Trigonal InGa2AlS6 from first principles

InGa2AlS6 was derived from InGa2AlO6 (R3; itself made from Ga2O3 by substitution) by replacing O by S.

We optimised the atoms and lattice with plane-wave PBE in VASP, keeping the symmetry. We then ran the hybrid HSE06@PBE (GPAW) on the result. For comparison we relaxed it with the machine-learned potential MACE-MPA-0.

Computing times, on virtual CPUs of a shared server
Method | k-points | One run
PBE (VASP) | 7×7×7 | not given
HSE06@PBE (GPAW) | 4×4×4 | 5.8 min on 6 CPUs
MACE-MPA-0 | n/a | under 1 s on 1 CPU
One run is the wall time to compute the 10-atom cell from scratch, at fixed geometry with those k-points, plus any analysis of its bands, orbitals and charges, which differs between methods.

The HSE06@PBE k-mesh misses a band edge, which was reached by a step of 0.09 eV along the PBE bands. The formation energy's elemental references include the S8 molecule. In PBE, the valence edge lies off the points of symmetry and was only roughly located, which at times puts the hole mass 10% or more off.

Band gap (eV): PBE gives 0.71, HSE06@PBE gives 1.53
Formation energy (eV/atom): PBE gives −0.617, MACE-MPA-0 gives −0.612
Volume per atom (Å³): PBE gives 19.45, MACE-MPA-0 gives 19.52
Bulk modulus (GPa): MACE-MPA-0 gives 78
Harmonic-mean electron mass (m_e): PBE gives 0.094
Harmonic-mean hole mass (m_e): PBE gives 0.66

In PBE the gap is indirect; the valence edge is mainly S p; the conduction edge is mainly Ga s and S s.

At 0 K, MACE-MPA-0 finds no imaginary vibration in a supercell of 80 atoms.

The crystal is trigonal (R3). Its primitive cell in POSCAR format:
InGa2AlS6
1.0
3.1446 1.8156 5.6777
-3.1446 1.8156 5.6777
0 -3.6311 5.6777
S Al Ga In
6 1 2 1
Direct
0.9368 0.5606 0.2574
0.2574 0.9368 0.5606
0.5606 0.2574 0.9368
0.0484 0.468 0.7247
0.468 0.7247 0.0484
0.7247 0.0484 0.468
0.6525 0.6525 0.6525
0.3497 0.3497 0.3497
0.8615 0.8615 0.8615
0.1403 0.1403 0.1403

Al has 6 S at 2.43 to 2.44 Å; In has 6 S at 2.56 to 2.73 Å; Ga has 6 S at 2.40 to 2.67 Å.